Relaxed structures: ZrB2

The outermost plane of Zr on both faces of a (10-11) film of ZrB2 was replaced by Ti, Hf or Ta. The film has 18 atoms in its cell. They relaxed, at the in-plane lattice that an earlier step gave it.

A (10-11) film of ZrB2, about 13 Å thick, relaxed in PBEsol:
18
Lattice="3.1552 0 0 -1.5776 4.4451 0 0 0 24.4945" pbc="T T F"
B 0 3.509 6.645
Zr 1.578 1.654 6.854
B 1.578 4.119 7.16
B 0 0.848 8.628
Zr 0 3.354 9.046
B 1.578 1.417 9.343
B 1.578 2.533 10.818
Zr 0 0.602 11.171
B 0 3.098 11.527
B 0 4.215 12.967
Zr 1.578 2.267 13.324
B 0 0.335 13.677
B 0 1.451 15.152
Zr 0 3.959 15.448
B 1.578 2.02 15.867
B 1.578 3.194 17.334
Zr 0 1.214 17.641
B 0 3.804 17.85

A (10-11) film of ZrB2, about 13 Å thick, with Ti for the outermost Zr, relaxed in PBEsol:
18
Lattice="3.1552 0 0 -1.5776 4.4451 0 0 0 24.2055" pbc="T T F"
B 0 3.439 6.531
Ti 1.578 1.661 6.865
B 1.578 4.097 6.996
B 0 0.859 8.459
Zr 0 3.349 8.908
B 1.578 1.418 9.194
B 1.578 2.532 10.677
Zr 0 0.599 11.022
B 0 3.097 11.385
B 0 4.216 12.821
Zr 1.578 2.269 13.184
B 0 0.336 13.529
B 0 1.45 15.011
Zr 0 3.964 15.298
B 1.578 2.009 15.747
B 1.578 3.216 17.209
Ti 0 1.207 17.34
B 0 3.874 17.674

A (10-11) film of ZrB2, about 13 Å thick, with Hf for the outermost Zr, relaxed in PBEsol:
18
Lattice="3.1552 0 0 -1.5776 4.4451 0 0 0 24.2055" pbc="T T F"
B 0 3.485 6.489
Hf 1.578 1.648 6.746
B 1.578 4.12 6.988
B 0 0.852 8.479
Zr 0 3.353 8.903
B 1.578 1.419 9.197
B 1.578 2.534 10.675
Zr 0 0.601 11.024
B 0 3.098 11.384
B 0 4.215 12.821
Zr 1.578 2.267 13.181
B 0 0.335 13.531
B 0 1.449 15.008
Zr 0 3.96 15.303
B 1.578 2.016 15.726
B 1.578 3.193 17.217
Hf 0 1.22 17.46
B 0 3.828 17.716

A (10-11) film of ZrB2, about 13 Å thick, with Ta for the outermost Zr, relaxed in PBEsol:
18
Lattice="3.1552 0 0 -1.5776 4.4451 0 0 0 24.2055" pbc="T T F"
B 0 3.456 6.472
Ta 1.578 1.619 6.872
B 1.578 4.12 6.909
B 0 0.834 8.495
Zr 0 3.341 8.896
B 1.578 1.408 9.202
B 1.578 2.535 10.682
Zr 0 0.598 11.021
B 0 3.099 11.384
B 0 4.214 12.822
Zr 1.578 2.27 13.184
B 0 0.333 13.524
B 0 1.46 15.004
Zr 0 3.972 15.309
B 1.578 2.034 15.711
Ta 0 1.249 17.334
B 1.578 3.193 17.297
B 0 3.857 17.733
